Relaxed structures: HfNbSn

Films of HfNbSn with (001) faces were cut to different thicknesses. Each has the bulk's composition, and bare surfaces. Indices refer to the conventional cell of the ordered crystal (I4/mmm). The in-plane lattice was held at the bulk's, and all atoms relaxed.

The (001) surface of HfNbSn (I4/mmm), 7.6 Å film, relaxed in r2SCAN:
6
Lattice="4.0531 0 0 0 4.0531 0 0 0 18.1467" pbc="T T F"
Sn 0 0 6.777
Hf 2.027 2.027 6.84
Nb 2.027 0 9.073
Nb 0 2.027 9.073
Hf 2.027 2.027 11.307
Sn 0 0 11.369

The (001) surface of HfNbSn (I4/mmm), 7.6 Å film, relaxed in PBEsol:
6
Lattice="4.0147 0 0 0 4.0147 0 0 0 18.1467" pbc="T T F"
Sn 0 0 6.791
Hf 2.007 2.007 6.862
Nb 2.007 0 9.073
Nb 0 2.007 9.073
Hf 2.007 2.007 11.285
Sn 0 0 11.356

The (001) surface of HfNbSn (I4/mmm), 22.7 Å film, relaxed in r2SCAN:
18
Lattice="4.0531 0 0 0 4.0531 0 0 0 33.3032" pbc="T T F"
Sn 0 0 6.768
Hf 2.027 2.027 6.808
Nb 2.027 0 9.038
Nb 0 2.027 9.038
Sn 0 0 11.185
Hf 2.027 2.027 11.577
Hf 0 0 14.105
Sn 2.027 2.027 14.519
Nb 2.027 0 16.652
Nb 0 2.027 16.652
Sn 2.027 2.027 18.784
Hf 0 0 19.199
Hf 2.027 2.027 21.726
Sn 0 0 22.118
Nb 2.027 0 24.265
Nb 0 2.027 24.265
Sn 0 0 26.535
Hf 2.027 2.027 26.495

The (001) surface of HfNbSn (I4/mmm), 22.7 Å film, relaxed in PBEsol:
18
Lattice="4.0147 0 0 0 4.0147 0 0 0 33.3032" pbc="T T F"
Sn 0 0 6.837
Hf 2.007 2.007 6.89
Nb 2.007 0 9.098
Nb 0 2.007 9.098
Sn 0 0 11.226
Hf 2.007 2.007 11.618
Hf 0 0 14.124
Sn 2.007 2.007 14.537
Nb 2.007 0 16.652
Nb 0 2.007 16.652
Sn 2.007 2.007 18.767
Hf 0 0 19.18
Hf 2.007 2.007 21.685
Sn 0 0 22.077
Nb 2.007 0 24.205
Nb 0 2.007 24.205
Hf 2.007 2.007 26.413
Sn 0 0 26.466
